Crystal record: Ag3NbTe3S (R3m)

This crystal was derived from Cu3NbS4 (P-43m) by replacing Cu by Ag, then replacing 75% of the S by Te in an ordered pattern.

Structure relaxed by PBEsol in the program VASP. Also run on that structure: the hybrid HSE06@PBE (GPAW). Relaxed separately: the machine-learned potential PET-OMAD-S and r2SCAN (VASP).

The HSE06@PBE k-mesh misses a band edge, which was reached by a step of 0.46 eV along the PBEsol bands. Spin-orbit coupling is left out of the properties listed below, though the crystal holds Te.

The crystal is trigonal, R3m (No. 160, hexagonal axes), with a = 8.526 Å, c = 11.261 Å. Its sites are Te 9b (0.0134, 0.5067, 0.2598); S 3a (0, 0, 0.2082); Ag 9b (0.3316, 0.1658, 0.1696); Nb 3a (0, 0, 0.0034).

Property | Method and value
Band gap (eV) | PBEsol gives 0.90, HSE06@PBE gives 1.81, r2SCAN gives 1.13
Volume per atom (Å³) | PBEsol gives 29.54, PET-OMAD-S gives 29.85, r2SCAN gives 31.42
Mean static permittivity | PBEsol gives 8.0
Bulk modulus (GPa) | PBEsol gives 27, PET-OMAD-S gives 25
Harmonic-mean electron mass (m_e) | PBEsol gives 1.032
Harmonic-mean hole mass (m_e) | PBEsol gives 0.38
Long-wavelength refractive index | PBEsol gives 2.75
Shear modulus (GPa) | PBEsol gives 14, PET-OMAD-S gives 12
Debye temperature from elasticity (K) | PBEsol gives 164, PET-OMAD-S gives 157

In PBEsol the gap is indirect; the valence edge is mainly Te p.

At 0 K, PBEsol finds no imaginary vibration at the zone centre.